Relaxed structures: CsAuO

Superlattices of CsAuO and CsAgO were built with (001) interfaces. Each has n planes of Au and then n of Ag, and n was varied. Each stands free: its atoms and lattice relaxed, so the two kinds of layer share one in-plane lattice. The two pure crystals are given unstrained, in the same structure.

CsAuO (Cmcm), relaxed in r2SCAN+D3(BJ) (VASP):
{"group": "Cmcm", "cell": {"a": 5.857, "b": 10.45, "c": 5.847}, "sites": [["Au", "4b", 0, 0.5, 0], ["Cs", "4c", 0, 0.1863, 0.25], ["O", "4c", 0, 0.3659, 0.75]]}

CsAuO (Cmcm), relaxed in PBE (CP2K):
{"group": "Cmcm", "cell": {"a": 5.901, "b": 10.952, "c": 6.11}, "sites": [["Au", "4b", 0, 0.5, 0], ["Cs", "4c", 0, 0.1891, 0.75], ["O", "4c", 0, 0.3769, 0.25]]}

Cs2AgAuO2 (C2/m), 1 + 1 superlattice, relaxed in PBEsol (VASP):
{"group": "C2/m", "cell": {"a": 11.175, "b": 5.707, "c": 5.651, "beta": 99.29}, "sites": [["Ag", "2b", 0, 0.5, 0], ["Au", "2d", 0, 0.5, 0.5], ["Cs", "4i", 0.1946, 0, 0.742], ["O", "4i", 0.1319, 0.5, 0.7884]]}

Cs2AgAuO2 (C2/m), 1 + 1 superlattice, relaxed in r2SCAN+D3(BJ) (VASP):
{"group": "C2/m", "cell": {"a": 10.87, "b": 5.817, "c": 5.607, "beta": 94.74}, "sites": [["Ag", "2b", 0, 0.5, 0], ["Au", "2d", 0, 0.5, 0.5], ["Cs", "4i", 0.1932, 0, 0.7407], ["O", "4i", 0.1374, 0.5, 0.767]]}

Cs2AgAuO2 (C2/m), 1 + 1 superlattice, relaxed in PBE (CP2K):
{"group": "C2/m", "cell": {"a": 11.637, "b": 5.854, "c": 5.86, "beta": 100.75}, "sites": [["Ag", "2b", 0, 0.5, 0], ["Au", "2d", 0, 0.5, 0.5], ["Cs", "4i", 0.1924, 0, 0.7483], ["O", "4i", 0.1267, 0.5, 0.7917]]}

Cs2AgAuO2 (Amm2), 2 + 2 superlattice, relaxed in PBEsol (VASP):
{"group": "Amm2", "cell": {"a": 11.253, "b": 5.765, "c": 10.857}, "sites": [["Ag", "4c", 0.3783, 0, 0.506], ["Au", "4c", 0.1291, 0, 0.4945], ["Cs", "2a", 0, 0, 0.1871], ["Cs", "2b", 0.5, 0, 0.204], ["Cs", "4c", 0.2503, 0, 0.8045], ["O", "2a", 0, 0, 0.6236], ["O", "2b", 0.5, 0, 0.6449], ["O", "4c", 0.257, 0, 0.3653]]}

Cs2AgAuO2 (Amm2), 2 + 2 superlattice, relaxed in r2SCAN+D3(BJ) (VASP):
{"group": "Amm2", "cell": {"a": 11.262, "b": 5.828, "c": 10.783}, "sites": [["Ag", "4c", 0.3784, 0, 0.5061], ["Au", "4c", 0.1292, 0, 0.4944], ["Cs", "2a", 0, 0, 0.1847], ["Cs", "2b", 0.5, 0, 0.2007], ["Cs", "4c", 0.2498, 0, 0.8072], ["O", "2a", 0, 0, 0.6257], ["O", "2b", 0.5, 0, 0.6479], ["O", "4c", 0.2567, 0, 0.3628]]}

Cs2AgAuO2 (Amm2), 2 + 2 superlattice, relaxed in PBE (CP2K):
{"group": "Amm2", "cell": {"a": 11.645, "b": 5.901, "c": 11.254}, "sites": [["Ag", "4c", 0.379, 0, 0.5082], ["Au", "4c", 0.13, 0, 0.4923], ["Cs", "2a", 0, 0, 0.1827], ["Cs", "2b", 0.5, 0, 0.2059], ["Cs", "4c", 0.2516, 0, 0.8058], ["O", "2a", 0, 0, 0.6143], ["O", "2b", 0.5, 0, 0.6439], ["O", "4c", 0.2589, 0, 0.3703]]}

CsAgO (Cmcm), relaxed in r2SCAN (VASP):
{"group": "Cmcm", "cell": {"a": 5.775, "b": 11.248, "c": 5.553}, "sites": [["Ag", "4b", 0, 0.5, 0], ["Cs", "4c", 0, 0.2002, 0.25], ["O", "4c", 0, 0.3656, 0.75]]}

CsAgO (Cmcm), relaxed in r2SCAN+D3(BJ) (VASP):
{"group": "Cmcm", "cell": {"a": 5.762, "b": 11.099, "c": 5.514}, "sites": [["Ag", "4b", 0, 0.5, 0], ["Cs", "4c", 0, 0.1989, 0.25], ["O", "4c", 0, 0.3633, 0.75]]}

CsAgO (Cmcm), relaxed in PBE (CP2K):
{"group": "Cmcm", "cell": {"a": 5.87, "b": 11.467, "c": 5.681}, "sites": [["Ag", "4b", 0, 0.5, 0], ["Cs", "4c", 0, 0.1987, 0.25], ["O", "4c", 0, 0.3679, 0.75]]}
